Relaxed structures: RuIrCuAl

In RuIrCuAl, one Cu atom in 8 was replaced by Pd or Ag. All runs used one cell of 32 atoms, in which the atoms and the lattice relaxed.

RuIrCuAl (P4mm), relaxed in r2SCAN+SOC:
{"group": "P4mm", "cell": {"a": 2.872, "c": 6.359}, "sites": [["Al", "1a", 0, 0, 0.4901], ["Cu", "1b", 0.5, 0.5, 0.2662], ["Ir", "1a", 0, 0, 0.0087], ["Ru", "1b", 0.5, 0.5, 0.735]]}

RuIrCuAl (P4mm), relaxed in HSE03:
{"group": "P4mm", "cell": {"a": 2.876, "c": 6.309}, "sites": [["Al", "1a", 0, 0, 0.4932], ["Cu", "1b", 0.5, 0.5, 0.2656], ["Ir", "1a", 0, 0, 0.0071], ["Ru", "1b", 0.5, 0.5, 0.7342]]}

RuIrCuAl (P4mm), relaxed in HSE06:
{"group": "P4mm", "cell": {"a": 2.877, "c": 6.294}, "sites": [["Al", "1a", 0, 0, 0.4932], ["Cu", "1b", 0.5, 0.5, 0.2656], ["Ir", "1a", 0, 0, 0.0071], ["Ru", "1b", 0.5, 0.5, 0.7341]]}

Pd substituting for Cu in RuIrCuAl (P4mm), 1 in 8, relaxed in r2SCAN:
{"group": "I4mm", "cell": {"a": 7.787, "c": 14.195}, "sites": [["Al", "8d", 0, 0.2492, 0.7515], ["Al", "8d", 0, 0.2553, 0.2505], ["Cu", "2a", 0, 0, 0.8723], ["Cu", "4b", 0, 0.5, 0.3733], ["Cu", "8c", 0.2469, 0.2469, 0.8727], ["Ir", "8d", 0, 0.248, 0.0024], ["Ir", "8d", 0, 0.2504, 0.5017], ["Pd", "2a", 0, 0, 0.357], ["Ru", "2a", 0, 0, 0.1307], ["Ru", "2a", 0, 0, 0.6259], ["Ru", "4b", 0, 0.5, 0.1244], ["Ru", "8c", 0.2487, 0.2487, 0.6258]]}

Pd substituting for Cu in RuIrCuAl (P4mm), 1 in 8, relaxed in PBEsol:
{"group": "I4mm", "cell": {"a": 7.75, "c": 14.192}, "sites": [["Al", "8d", 0, 0.2492, 0.7516], ["Al", "8d", 0, 0.2549, 0.2506], ["Cu", "2a", 0, 0, 0.8726], ["Cu", "4b", 0, 0.5, 0.3734], ["Cu", "8c", 0.2472, 0.2472, 0.873], ["Ir", "8d", 0, 0.2482, 0.0024], ["Ir", "8d", 0, 0.2503, 0.5017], ["Pd", "2a", 0, 0, 0.3582], ["Ru", "2a", 0, 0, 0.1296], ["Ru", "2a", 0, 0, 0.6256], ["Ru", "4b", 0, 0.5, 0.1242], ["Ru", "8c", 0.2489, 0.2489, 0.6254]]}

Pd substituting for Cu in RuIrCuAl (P4mm), 1 in 8, relaxed in r2SCAN+SOC:
{"group": "I4mm", "cell": {"a": 7.828, "c": 14.017}, "sites": [["Al", "8d", 0, 0.2494, 0.7519], ["Al", "8d", 0, 0.2552, 0.2504], ["Cu", "2a", 0, 0, 0.8717], ["Cu", "4b", 0, 0.5, 0.373], ["Cu", "8c", 0.2475, 0.2475, 0.8722], ["Ir", "8d", 0, 0.2481, 0.0015], ["Ir", "8d", 0, 0.2501, 0.5013], ["Pd", "2a", 0, 0, 0.356], ["Ru", "2a", 0, 0, 0.1317], ["Ru", "2a", 0, 0, 0.6272], ["Ru", "4b", 0, 0.5, 0.1254], ["Ru", "8c", 0.2487, 0.2487, 0.6269]]}

Pd substituting for Cu in RuIrCuAl (P4mm), 1 in 8, relaxed in HSE06:
{"group": "I4mm", "cell": {"a": 7.742, "c": 14.349}, "sites": [["Al", "8d", 0, 0.2491, 0.7488], ["Al", "8d", 0, 0.2539, 0.2486], ["Cu", "2a", 0, 0, 0.8737], ["Cu", "4b", 0, 0.5, 0.3743], ["Cu", "8c", 0.2463, 0.2463, 0.8741], ["Ir", "8d", 0, 0.2481, 0.0047], ["Ir", "8d", 0, 0.2504, 0.5037], ["Pd", "2a", 0, 0, 0.3579], ["Ru", "2a", 0, 0, 0.1298], ["Ru", "2a", 0, 0, 0.6242], ["Ru", "4b", 0, 0.5, 0.1234], ["Ru", "8c", 0.2485, 0.2485, 0.6249]]}

Ag substituting for Cu in RuIrCuAl (P4mm), 1 in 8, relaxed in r2SCAN:
{"group": "I4mm", "cell": {"a": 7.788, "c": 14.28}, "sites": [["Ag", "2a", 0, 0, 0.3645], ["Al", "8d", 0, 0.248, 0.7509], ["Al", "8d", 0, 0.2578, 0.2483], ["Cu", "2a", 0, 0, 0.8729], ["Cu", "4b", 0, 0.5, 0.3729], ["Cu", "8c", 0.2456, 0.2456, 0.8726], ["Ir", "8d", 0, 0.2482, 0.0027], ["Ir", "8d", 0, 0.2525, 0.5025], ["Ru", "2a", 0, 0, 0.1305], ["Ru", "2a", 0, 0, 0.6244], ["Ru", "4b", 0, 0.5, 0.1248], ["Ru", "8c", 0.2488, 0.2488, 0.6261]]}

Ag substituting for Cu in RuIrCuAl (P4mm), 1 in 8, relaxed in PBEsol:
{"group": "I4mm", "cell": {"a": 7.752, "c": 14.273}, "sites": [["Ag", "2a", 0, 0, 0.3652], ["Al", "8d", 0, 0.2481, 0.751], ["Al", "8d", 0, 0.2571, 0.2485], ["Cu", "2a", 0, 0, 0.8731], ["Cu", "4b", 0, 0.5, 0.3731], ["Cu", "8c", 0.2459, 0.2459, 0.8729], ["Ir", "8d", 0, 0.2486, 0.0026], ["Ir", "8d", 0, 0.2524, 0.5025], ["Ru", "2a", 0, 0, 0.1291], ["Ru", "2a", 0, 0, 0.6243], ["Ru", "4b", 0, 0.5, 0.1247], ["Ru", "8c", 0.249, 0.249, 0.6257]]}

Ag substituting for Cu in RuIrCuAl (P4mm), 1 in 8, relaxed in r2SCAN+SOC:
{"group": "I4mm", "cell": {"a": 7.813, "c": 14.18}, "sites": [["Ag", "2a", 0, 0, 0.3638], ["Al", "8d", 0, 0.248, 0.751], ["Al", "8d", 0, 0.2581, 0.2484], ["Cu", "2a", 0, 0, 0.8726], ["Cu", "4b", 0, 0.5, 0.3728], ["Cu", "8c", 0.2457, 0.2457, 0.8723], ["Ir", "8d", 0, 0.2481, 0.0024], ["Ir", "8d", 0, 0.2524, 0.5021], ["Ru", "2a", 0, 0, 0.1316], ["Ru", "2a", 0, 0, 0.625], ["Ru", "4b", 0, 0.5, 0.1252], ["Ru", "8c", 0.2488, 0.2488, 0.6267]]}

Ag substituting for Cu in RuIrCuAl (P4mm), 1 in 8, relaxed in HSE03:
{"group": "I4mm", "cell": {"a": 7.75, "c": 14.466}, "sites": [["Ag", "2a", 0, 0, 0.3666], ["Al", "8d", 0, 0.2481, 0.7483], ["Al", "8d", 0, 0.2561, 0.2459], ["Cu", "2a", 0, 0, 0.8741], ["Cu", "4b", 0, 0.5, 0.374], ["Cu", "8c", 0.2456, 0.2456, 0.874], ["Ir", "8d", 0, 0.2487, 0.0048], ["Ir", "8d", 0, 0.2523, 0.5047], ["Ru", "2a", 0, 0, 0.1281], ["Ru", "2a", 0, 0, 0.6234], ["Ru", "4b", 0, 0.5, 0.1243], ["Ru", "8c", 0.249, 0.249, 0.6251]]}

Ag substituting for Cu in RuIrCuAl (P4mm), 1 in 8, relaxed in HSE06:
{"group": "I4mm", "cell": {"a": 7.734, "c": 14.509}, "sites": [["Ag", "2a", 0, 0, 0.3669], ["Al", "8d", 0, 0.2481, 0.7482], ["Al", "8d", 0, 0.256, 0.2458], ["Cu", "2a", 0, 0, 0.8742], ["Cu", "4b", 0, 0.5, 0.3741], ["Cu", "8c", 0.2455, 0.2455, 0.8742], ["Ir", "8d", 0, 0.2487, 0.0051], ["Ir", "8d", 0, 0.2523, 0.505], ["Ru", "2a", 0, 0, 0.1278], ["Ru", "2a", 0, 0, 0.623], ["Ru", "4b", 0, 0.5, 0.124], ["Ru", "8c", 0.2489, 0.2489, 0.6248]]}
